Relaxed structures: YRuGa5

In YRuGa5, one Ru atom in 4 was replaced by Fe, Co or Ag. All runs used one cell of 28 atoms, in which the atoms and the lattice relaxed.

YRuGa5 (P4/mmm), relaxed in PBEsol:
{"group": "P4/mmm", "cell": {"a": 4.252, "c": 6.838}, "sites": [["Ga", "1c", 0.5, 0.5, 0], ["Ga", "4i", 0, 0.5, 0.3043], ["Ru", "1b", 0, 0, 0.5], ["Y", "1a", 0, 0, 0]]}

YRuGa5 (P4/mmm), relaxed in HSE06:
{"group": "P4/mmm", "cell": {"a": 4.283, "c": 6.891}, "sites": [["Ga", "1c", 0.5, 0.5, 0], ["Ga", "4i", 0, 0.5, 0.3071], ["Ru", "1b", 0, 0, 0.5], ["Y", "1a", 0, 0, 0]]}

YRuGa5 (P4/mmm), relaxed in HSEsol:
{"group": "P4/mmm", "cell": {"a": 4.239, "c": 6.829}, "sites": [["Ga", "1c", 0.5, 0.5, 0], ["Ga", "4i", 0, 0.5, 0.3062], ["Ru", "1b", 0, 0, 0.5], ["Y", "1a", 0, 0, 0]]}

Fe substituting for Ru in YRuGa5 (P4/mmm), 1 in 4, relaxed in r2SCAN:
{"group": "I4/mmm", "cell": {"a": 8.521, "c": 13.712}, "sites": [["Fe", "2a", 0, 0, 0], ["Ga", "8f", 0.25, 0.25, 0.25], ["Ga", "16n", 0, 0.2438, 0.0943], ["Ga", "16n", 0, 0.2504, 0.4028], ["Ru", "2b", 0, 0, 0.5], ["Ru", "4c", 0, 0.5, 0], ["Y", "4d", 0, 0.5, 0.25], ["Y", "4e", 0, 0, 0.2503]]}

Fe substituting for Ru in YRuGa5 (P4/mmm), 1 in 4, relaxed in PBEsol:
{"group": "I4/mmm", "cell": {"a": 8.454, "c": 13.652}, "sites": [["Fe", "2a", 0, 0, 0], ["Ga", "8f", 0.25, 0.25, 0.25], ["Ga", "16n", 0, 0.2439, 0.0953], ["Ga", "16n", 0, 0.2505, 0.4017], ["Ru", "2b", 0, 0, 0.5], ["Ru", "4c", 0, 0.5, 0], ["Y", "4d", 0, 0.5, 0.25], ["Y", "4e", 0, 0, 0.2503]]}

Fe substituting for Ru in YRuGa5 (P4/mmm), 1 in 4, relaxed in HSE06:
{"group": "I4/mmm", "cell": {"a": 8.516, "c": 13.761}, "sites": [["Fe", "2a", 0, 0, 0], ["Ga", "8f", 0.25, 0.25, 0.25], ["Ga", "16n", 0, 0.2437, 0.0939], ["Ga", "16n", 0, 0.2505, 0.4031], ["Ru", "2b", 0, 0, 0.5], ["Ru", "4c", 0, 0.5, 0], ["Y", "4d", 0, 0.5, 0.25], ["Y", "4e", 0, 0, 0.2504]]}

Fe substituting for Ru in YRuGa5 (P4/mmm), 1 in 4, relaxed in HSEsol:
{"group": "I4/mmm", "cell": {"a": 8.425, "c": 13.635}, "sites": [["Fe", "2a", 0, 0, 0], ["Ga", "8f", 0.25, 0.25, 0.25], ["Ga", "16n", 0, 0.2435, 0.0943], ["Ga", "16n", 0, 0.2505, 0.4026], ["Ru", "2b", 0, 0, 0.5], ["Ru", "4c", 0, 0.5, 0], ["Y", "4d", 0, 0.5, 0.25], ["Y", "4e", 0, 0, 0.2504]]}

Co substituting for Ru in YRuGa5 (P4/mmm), 1 in 4, relaxed in r2SCAN:
{"group": "I4/mmm", "cell": {"a": 8.518, "c": 13.702}, "sites": [["Co", "2a", 0, 0, 0], ["Ga", "8f", 0.25, 0.25, 0.25], ["Ga", "16n", 0, 0.2446, 0.0945], ["Ga", "16n", 0, 0.2498, 0.4028], ["Ru", "2b", 0, 0, 0.5], ["Ru", "4c", 0, 0.5, 0], ["Y", "4d", 0, 0.5, 0.25], ["Y", "4e", 0, 0, 0.2498]]}

Co substituting for Ru in YRuGa5 (P4/mmm), 1 in 4, relaxed in PBEsol:
{"group": "I4/mmm", "cell": {"a": 8.456, "c": 13.63}, "sites": [["Co", "2a", 0, 0, 0], ["Ga", "8f", 0.25, 0.25, 0.25], ["Ga", "16n", 0, 0.2447, 0.0954], ["Ga", "16n", 0, 0.2499, 0.4017], ["Ru", "2b", 0, 0, 0.5], ["Ru", "4c", 0, 0.5, 0], ["Y", "4d", 0, 0.5, 0.25], ["Y", "4e", 0, 0, 0.2497]]}

Co substituting for Ru in YRuGa5 (P4/mmm), 1 in 4, relaxed in HSE06:
{"group": "I4/mmm", "cell": {"a": 8.51, "c": 13.758}, "sites": [["Co", "2a", 0, 0, 0], ["Ga", "8f", 0.25, 0.25, 0.25], ["Ga", "16n", 0, 0.2449, 0.0944], ["Ga", "16n", 0, 0.2498, 0.4032], ["Ru", "2b", 0, 0, 0.5], ["Ru", "4c", 0, 0.5, 0], ["Y", "4d", 0, 0.5, 0.25], ["Y", "4e", 0, 0, 0.2501]]}

Co substituting for Ru in YRuGa5 (P4/mmm), 1 in 4, relaxed in HSEsol:
{"group": "I4/mmm", "cell": {"a": 8.421, "c": 13.627}, "sites": [["Co", "2a", 0, 0, 0], ["Ga", "8f", 0.25, 0.25, 0.25], ["Ga", "16n", 0, 0.2446, 0.0946], ["Ga", "16n", 0, 0.2498, 0.4027], ["Ru", "2b", 0, 0, 0.5], ["Ru", "4c", 0, 0.5, 0], ["Y", "4d", 0, 0.5, 0.25], ["Y", "4e", 0, 0, 0.25]]}

Ag substituting for Ru in YRuGa5 (P4/mmm), 1 in 4, relaxed in r2SCAN:
{"group": "I4/mmm", "cell": {"a": 8.643, "c": 13.696}, "sites": [["Ag", "2a", 0, 0, 0], ["Ga", "8f", 0.25, 0.25, 0.25], ["Ga", "16n", 0, 0.2482, 0.4033], ["Ga", "16n", 0, 0.2582, 0.0995], ["Ru", "2b", 0, 0, 0.5], ["Ru", "4c", 0, 0.5, 0], ["Y", "4d", 0, 0.5, 0.25], ["Y", "4e", 0, 0, 0.248]]}

Ag substituting for Ru in YRuGa5 (P4/mmm), 1 in 4, relaxed in PBEsol:
{"group": "I4/mmm", "cell": {"a": 8.579, "c": 13.629}, "sites": [["Ag", "2a", 0, 0, 0], ["Ga", "8f", 0.25, 0.25, 0.25], ["Ga", "16n", 0, 0.2484, 0.4024], ["Ga", "16n", 0, 0.2576, 0.1004], ["Ru", "2b", 0, 0, 0.5], ["Ru", "4c", 0, 0.5, 0], ["Y", "4d", 0, 0.5, 0.25], ["Y", "4e", 0, 0, 0.2483]]}

Ag substituting for Ru in YRuGa5 (P4/mmm), 1 in 4, relaxed in HSE06:
{"group": "I4/mmm", "cell": {"a": 8.648, "c": 13.735}, "sites": [["Ag", "2a", 0, 0, 0], ["Ga", "8f", 0.25, 0.25, 0.25], ["Ga", "16n", 0, 0.2481, 0.4036], ["Ga", "16n", 0, 0.2589, 0.0994], ["Ru", "2b", 0, 0, 0.5], ["Ru", "4c", 0, 0.5, 0], ["Y", "4d", 0, 0.5, 0.25], ["Y", "4e", 0, 0, 0.2477]]}

Ag substituting for Ru in YRuGa5 (P4/mmm), 1 in 4, relaxed in HSEsol:
{"group": "I4/mmm", "cell": {"a": 8.555, "c": 13.605}, "sites": [["Ag", "2a", 0, 0, 0], ["Ga", "8f", 0.25, 0.25, 0.25], ["Ga", "16n", 0, 0.2482, 0.4032], ["Ga", "16n", 0, 0.2584, 0.0997], ["Ru", "2b", 0, 0, 0.5], ["Ru", "4c", 0, 0.5, 0], ["Y", "4d", 0, 0.5, 0.25], ["Y", "4e", 0, 0, 0.2479]]}
